Relaxed structures: Mo3Ir

The amount of Pt in Mo3Ir was varied, by putting it in place of one Ir atom in cells of 32 and 16 atoms. In each cell the atoms and the lattice relaxed.

Pt substituting for Ir in Mo3Ir (Pm-3n), 12.5% Pt, relaxed in r2SCAN (VASP):
{"group": "Im-3", "cell": {"a": 9.951}, "sites": [["Ir", "6b", 0, 0, 0.5], ["Ir", "8c", 0.25, 0.25, 0.25], ["Mo", "24g", 0, 0.2498, 0.375], ["Mo", "24g", 0, 0.251, 0.1255], ["Pt", "2a", 0, 0, 0]]}

Pt substituting for Ir in Mo3Ir (Pm-3n), 12.5% Pt, relaxed in PBEsol (VASP):
{"group": "Im-3", "cell": {"a": 9.888}, "sites": [["Ir", "6b", 0, 0, 0.5], ["Ir", "8c", 0.25, 0.25, 0.25], ["Mo", "24g", 0, 0.2499, 0.375], ["Mo", "24g", 0, 0.251, 0.1254], ["Pt", "2a", 0, 0, 0]]}

Pt substituting for Ir in Mo3Ir (Pm-3n), 25% Pt, relaxed in r2SCAN (VASP):
{"group": "Fm-3", "cell": {"a": 9.956}, "sites": [["Ir", "4b", 0, 0, 0.5], ["Ir", "8c", 0.25, 0.25, 0.25], ["Mo", "48h", 0, 0.1257, 0.2507], ["Pt", "4a", 0, 0, 0]]}

Pt substituting for Ir in Mo3Ir (Pm-3n), 25% Pt, relaxed in PBEsol (VASP):
{"group": "Fm-3", "cell": {"a": 9.893}, "sites": [["Ir", "4b", 0, 0, 0.5], ["Ir", "8c", 0.25, 0.25, 0.25], ["Mo", "48h", 0, 0.1255, 0.2507], ["Pt", "4a", 0, 0, 0]]}
